Relaxed structures: ScHfRu2

In ScHfRu2, every Sc atom was replaced by Y or Er. Each began in the structure of ScHfRu2, and the atoms and the lattice relaxed within its symmetry.

YHfRu2 (P4/mmm), held on the lattice of ScHfRu2, relaxed in PBE (VASP):
{"group": "P4/mmm", "cell": {"a": 3.227, "c": 6.453}, "sites": [["Hf", "1c", 0.5, 0.5, 0], ["Ru", "2g", 0, 0, 0.2342], ["Y", "1d", 0.5, 0.5, 0.5]]}
